Relaxed structures: BiSbTe3

In a sheet of BiSbTe3, every Te atom was replaced by S or Se. Each began in the structure of BiSbTe3, and the atoms and the in-plane lattice relaxed within its symmetry.

A sheet of BiSbS3, relaxed in LDA (VASP):
10
Lattice="0 3.899 0 -6.7674 0 0 0 0 19.5293" pbc="T T F"
S -2.349 0 6.498
S -5.554 1.95 6.532
Bi -1.135 1.95 7.937
Sb -4.499 0 7.961
S 0 0 9.765
S -3.384 1.95 9.765
Sb -2.268 0 11.568
Bi -5.632 1.95 11.592
S -4.419 0 13.032
S -1.213 1.95 12.997

A sheet of BiSbSe3, relaxed in LDA (VASP):
10
Lattice="0 4.024 0 -6.9867 0 0 0 0 19.8671" pbc="T T F"
Se -2.418 0 6.475
Se -5.74 2.012 6.517
Bi -1.169 2.012 8.026
Sb -4.646 0 8.071
Se 0 0 9.934
Se -3.493 2.012 9.934
Sb -2.34 0 11.796
Bi -5.818 2.012 11.842
Se -4.568 0 13.392
Se -1.247 2.012 13.35
